Relaxed structures: CaZn2GaAl

Films of CaZn2GaAl with (100) faces were cut to different thicknesses. Each has the bulk's composition, and bare surfaces. The in-plane lattice was held at the bulk's, and all atoms relaxed.

The (100) surface of CaZn2GaAl (I-4m2), 4.1 Å film, relaxed in r2SCAN:
10
Lattice="4.092 0 0 0 11.2151 0 0 0 15.0282" pbc="T T F"
Zn 2.046 10.045 6.288
Zn 2.046 1.268 6.448
Al 0 8.422 6.546
Ga 0 2.771 6.82
Ca 2.046 5.532 6.805
Ga 2.046 8.378 8.208
Ca 0 11.14 8.223
Al 2.046 2.815 8.482
Zn 0 6.875 8.58
Zn 0 4.438 8.741

The (100) surface of CaZn2GaAl (I-4m2), 4.1 Å film, relaxed in PBEsol:
10
Lattice="4.0657 0 0 0 11.1739 0 0 0 15.0282" pbc="T T F"
Zn 2.033 10.003 6.291
Zn 2.033 1.263 6.433
Al 0 8.379 6.542
Ga 0 2.771 6.79
Ca 2.033 5.518 6.82
Ga 2.033 8.358 8.239
Ca 0 11.105 8.209
Al 2.033 2.792 8.486
Zn 0 6.85 8.595
Zn 0 4.416 8.737

The (100) surface of CaZn2GaAl (I-4m2), 6.1 Å film, relaxed in r2SCAN:
15
Lattice="4.092 0 0 0 11.2151 0 0 0 17.0565" pbc="T T F"
Zn 2.046 9.993 6.402
Zn 2.046 1.23 6.451
Al 0 8.4 6.533
Ga 0 2.795 6.588
Ca 2.046 5.594 6.558
Al 2.046 2.841 8.528
Zn 0 4.426 8.528
Zn 0 6.832 8.528
Ga 2.046 8.415 8.528
Ca 0 11.185 8.528
Ga 0 2.795 10.468
Ca 2.046 5.594 10.498
Al 0 8.4 10.523
Zn 2.046 1.23 10.605
Zn 2.046 9.993 10.655

The (100) surface of CaZn2GaAl (I-4m2), 6.1 Å film, relaxed in PBEsol:
15
Lattice="4.0657 0 0 0 11.1739 0 0 0 17.0565" pbc="T T F"
Zn 2.033 9.956 6.415
Zn 2.033 1.223 6.457
Al 0 8.354 6.513
Ga 0 2.797 6.565
Ca 2.033 5.578 6.57
Al 2.033 2.831 8.528
Zn 0 4.408 8.528
Zn 0 6.811 8.528
Ga 2.033 8.387 8.528
Ca 0 11.141 8.528
Ga 0 2.797 10.492
Ca 2.033 5.578 10.487
Al 0 8.354 10.543
Zn 2.033 1.223 10.6
Zn 2.033 9.956 10.642

The (100) surface of CaZn2GaAl (I-4m2), 8.1 Å film, relaxed in r2SCAN:
20
Lattice="4.092 0 0 0 11.2151 0 0 0 19.0847" pbc="T T F"
Zn 2.046 9.993 6.307
Zn 2.046 1.296 6.372
Al 0 8.383 6.485
Ga 0 2.844 6.569
Ca 2.046 5.51 6.579
Ca 0 0 8.393
Ga 2.046 8.416 8.448
Al 2.046 2.809 8.534
Zn 0 6.825 8.504
Zn 0 4.393 8.6
Zn 2.046 10 10.485
Zn 2.046 1.217 10.581
Ga 0 2.808 10.637
Al 0 8.416 10.55
Ca 2.046 5.607 10.692
Ga 2.046 8.452 12.515
Ca 0 11.117 12.506
Al 2.046 2.776 12.6
Zn 0 6.904 12.712
Zn 0 4.385 12.777

The (100) surface of CaZn2GaAl (I-4m2), 8.1 Å film, relaxed in PBEsol:
20
Lattice="4.0657 0 0 0 11.1739 0 0 0 19.0847" pbc="T T F"
Zn 2.033 9.96 6.332
Zn 2.033 1.287 6.386
Al 0 8.346 6.491
Ga 0 2.836 6.566
Ca 2.033 5.503 6.609
Ca 0 11.172 8.402
Al 2.033 2.797 8.539
Zn 0 6.795 8.515
Ga 2.033 8.382 8.461
Zn 0 4.379 8.601
Al 0 8.384 10.546
Zn 2.033 9.966 10.484
Zn 2.033 1.208 10.57
Ga 0 2.795 10.623
Ca 2.033 5.585 10.683
Ga 2.033 8.423 12.518
Ca 0 11.09 12.476
Al 2.033 2.759 12.594
Zn 0 6.874 12.699
Zn 0 4.373 12.753

The (100) surface of CaZn2GaAl (I-4m2), 10.1 Å film, relaxed in r2SCAN:
25
Lattice="4.092 0 0 0 11.2151 0 0 0 21.1129" pbc="T T F"
Zn 2.046 9.992 6.343
Zn 2.046 1.278 6.356
Ga 0 2.832 6.495
Ca 2.046 5.535 6.517
Al 0 8.391 6.472
Ca 0 0.005 8.451
Al 2.046 2.8 8.487
Zn 0 4.385 8.498
Zn 0 6.833 8.469
Ga 2.046 8.425 8.486
Zn 2.046 1.228 10.556
Ga 0 2.788 10.556
Ca 2.046 5.603 10.556
Al 0 8.4 10.556
Zn 2.046 10 10.556
Al 2.046 2.8 12.626
Zn 0 4.385 12.615
Zn 0 6.833 12.644
Ga 2.046 8.425 12.627
Ca 0 0.005 12.662
Ga 0 2.832 14.617
Ca 2.046 5.535 14.596
Al 0 8.391 14.641
Zn 2.046 1.278 14.757
Zn 2.046 9.992 14.77

The (100) surface of CaZn2GaAl (I-4m2), 10.1 Å film, relaxed in PBEsol:
25
Lattice="4.0657 0 0 0 11.1739 0 0 0 21.1129" pbc="T T F"
Zn 2.033 1.268 6.378
Zn 2.033 9.955 6.358
Ga 0 2.828 6.503
Al 0 8.348 6.464
Ca 2.033 5.525 6.557
Al 2.033 2.787 8.505
Zn 0 4.375 8.515
Zn 0 6.809 8.482
Ga 2.033 8.401 8.498
Ca 0 11.17 8.46
Zn 2.033 1.213 10.556
Ga 0 2.774 10.556
Ca 2.033 5.587 10.556
Al 0 8.371 10.556
Zn 2.033 9.966 10.556
Al 2.033 2.787 12.608
Zn 0 4.375 12.598
Zn 0 6.809 12.631
Ga 2.033 8.401 12.615
Ca 0 11.17 12.653
Ga 0 2.828 14.61
Ca 2.033 5.525 14.556
Al 0 8.348 14.649
Zn 2.033 1.268 14.735
Zn 2.033 9.955 14.755
